Relaxed structures: Ni3N

In Ni3N, every Ni atom was replaced by Fe, Co or Cu. Each began in the structure of Ni3N, and the atoms and the lattice relaxed within its symmetry.

Cu3N (P6322), relaxed in PBE (GPAW):
{"group": "P6_322", "cell": {"a": 4.819, "c": 4.498}, "sites": [["Cu", "6g", 0, 0.315, 0], ["N", "2c", "1/3", "2/3", 0.25]]}

Cu3N (P6322), held on the lattice of Ni3N, relaxed in PBE (GPAW):
{"group": "P6_322", "cell": {"a": 4.616, "c": 4.298}, "sites": [["Cu", "6g", 0, 0.3069, 0], ["N", "2c", "1/3", "2/3", 0.25]]}
